Relaxed structures: GeSi5N8

Biaxial strain was applied to GeSi5N8 in the (010) plane. Positive strain is tensile. Indices refer to the conventional cell of the ordered crystal (Pm). On the hexagonal axes of the simpler crystal in which Si and Ge aren't told apart, (010) is of the type {0001}. The atoms and the rest of the lattice relaxed, so that the only stress is the imposed one.

GeSi5N8 (Pm), -1.2% biaxial strain in the (010) plane, relaxed in PBEsol (GPAW):
{"group": "Pm", "cell": {"a": 7.603, "b": 2.965, "c": 7.638, "beta": 119.75}, "sites": [["Ge", "1a", 0.2334, 0, 0.83], ["N", "1a", 0.3349, 0, 0.3069], ["N", "1a", 0.3375, 0, 0.6607], ["N", "1a", 0.6985, 0, 0.0284], ["N", "1a", 0.9594, 0, 0.6568], ["N", "1b", 0.0291, 0.5, 0.3266], ["N", "1b", 0.3001, 0.5, 0.9845], ["N", "1b", 0.6662, 0.5, 0.3314], ["N", "1b", 0.6737, 0.5, 0.7022], ["Si", "1a", 0.1714, 0, 0.4041], ["Si", "1a", 0.5977, 0, 0.7668], ["Si", "1b", 0.4092, 0.5, 0.2418], ["Si", "1b", 0.7659, 0.5, 0.1709], ["Si", "1b", 0.8233, 0.5, 0.589]]}

GeSi5N8 (Pm), +1.2% biaxial strain in the (010) plane, relaxed in PBEsol (GPAW):
{"group": "Pm", "cell": {"a": 7.788, "b": 2.933, "c": 7.824, "beta": 119.75}, "sites": [["Ge", "1a", 0.2309, 0, 0.8257], ["N", "1a", 0.3344, 0, 0.3055], ["N", "1a", 0.3374, 0, 0.6604], ["N", "1a", 0.699, 0, 0.0291], ["N", "1a", 0.9586, 0, 0.6585], ["N", "1b", 0.0296, 0.5, 0.3283], ["N", "1b", 0.3033, 0.5, 0.9837], ["N", "1b", 0.6662, 0.5, 0.3319], ["N", "1b", 0.6717, 0.5, 0.7013], ["Si", "1a", 0.1752, 0, 0.4051], ["Si", "1a", 0.596, 0, 0.7691], ["Si", "1b", 0.4101, 0.5, 0.2383], ["Si", "1b", 0.7682, 0.5, 0.1747], ["Si", "1b", 0.8193, 0.5, 0.5884]]}

GeSi5N8 (Pm), +2.4% biaxial strain in the (010) plane, relaxed in PBEsol (GPAW):
{"group": "Pm", "cell": {"a": 7.88, "b": 2.92, "c": 7.917, "beta": 119.75}, "sites": [["Ge", "1a", 0.2298, 0, 0.824], ["N", "1a", 0.3345, 0, 0.3051], ["N", "1a", 0.3374, 0, 0.6603], ["N", "1a", 0.6993, 0, 0.0296], ["N", "1a", 0.9582, 0, 0.659], ["N", "1b", 0.0301, 0.5, 0.329], ["N", "1b", 0.304, 0.5, 0.9833], ["N", "1b", 0.6662, 0.5, 0.3321], ["N", "1b", 0.671, 0.5, 0.701], ["Si", "1a", 0.1768, 0, 0.4055], ["Si", "1a", 0.5954, 0, 0.7699], ["Si", "1b", 0.4105, 0.5, 0.2369], ["Si", "1b", 0.7692, 0.5, 0.1761], ["Si", "1b", 0.8177, 0.5, 0.588]]}

GeSi5N8 (Pm), +2.4% biaxial strain in the (010) plane, other dimensions held, relaxed in PBEsol (GPAW):
{"group": "Pm", "cell": {"a": 7.88, "b": 2.948, "c": 7.917, "beta": 119.75}, "sites": [["Ge", "1a", 0.2293, 0, 0.8241], ["N", "1a", 0.3345, 0, 0.3041], ["N", "1a", 0.3374, 0, 0.6604], ["N", "1a", 0.7002, 0, 0.0305], ["N", "1a", 0.9571, 0, 0.6589], ["N", "1b", 0.031, 0.5, 0.3291], ["N", "1b", 0.3031, 0.5, 0.9823], ["N", "1b", 0.6662, 0.5, 0.3321], ["N", "1b", 0.6709, 0.5, 0.7018], ["Si", "1a", 0.177, 0, 0.4052], ["Si", "1a", 0.5957, 0, 0.7704], ["Si", "1b", 0.4101, 0.5, 0.2364], ["Si", "1b", 0.7698, 0.5, 0.1763], ["Si", "1b", 0.8175, 0.5, 0.5884]]}
